Cu9SnRh2 (Immm)

Cu9SnRh2 was derived from Cu3Al (I4/mmm) by replacing Al by Sn, then replacing 66.7% of the Sn by Rh in an ordered pattern.

Our DFT code relaxed the cell in r2SCAN, with our DFT code's soft PAW datasets, plane waves to 500 eV, Gaussian smearing of 0.1 eV. That geometry also served for optB86b-vdW (VASP). A copy was also relaxed with PBEsol (our DFT code) and SG4 (VASP).

Computing times, on virtual CPUs of a shared AMD EPYC server
Method | k-points | One run
r2SCAN (our DFT code) | 8×8×8 | 3.1 min on 1 CPU
PBEsol (our DFT code) | 8×8×8 | 1.8 min on 1 CPU
SG4 (VASP) | 8×8×8 | not given
optB86b-vdW (VASP) | 8×8×8 | not given
One run is the wall time to compute the 12-atom cell from scratch, at fixed geometry with those k-points, plus any analysis of its bands, orbitals and charges, which differs between methods.

SG4 is a GGA for solids, built on the semiclassical atom's expansion to fourth order. The density of states is a broadened average over interpolated bands, and can be 20% or more from the value at the Fermi level itself.

Property | Method and value
Formation energy (eV/atom) | r2SCAN gives 0.032, PBEsol gives 0.028, SG4 gives 0.014
Volume per atom (Å³) | r2SCAN gives 12.72, PBEsol gives 12.55, SG4 gives 12.60
Bulk modulus (GPa) | PBEsol gives 170
Density of states within 0.4 eV of E_F (states/eV per atom) | r2SCAN gives 0.48, PBEsol gives 0.52, SG4 gives 0.53, optB86b-vdW gives 0.52
Shear modulus (GPa) | PBEsol gives 51
Debye temperature from elasticity (K) | PBEsol gives 326

It has no band gap in r2SCAN, and the states at the Fermi level are mainly Rh d and Cu d. The machine-learned potential SevenNet-0 has no result, as it relaxes the crystal to another structure.

At 0 K, r2SCAN finds no imaginary vibration at the zone centre. In r2SCAN it is unstable against its elements.

data_Cu9SnRh2
_symmetry_space_group_name_H-M 'Immm'
_symmetry_Int_Tables_number 71
_cell_length_a 3.795
_cell_length_b 7.363
_cell_length_c 10.923
_cell_angle_alpha 90
_cell_angle_beta 90
_cell_angle_gamma 90
loop_
_atom_site_label
_atom_site_fract_x
_atom_site_fract_y
_atom_site_fract_z
Rh1 0.5 0 0.1698
Sn1 0 0.5 0
Cu1 0 0 0.3315
Cu2 0 0 0
Cu3 0 0.2413 0.1686
Cu4 0.5 0.2378 0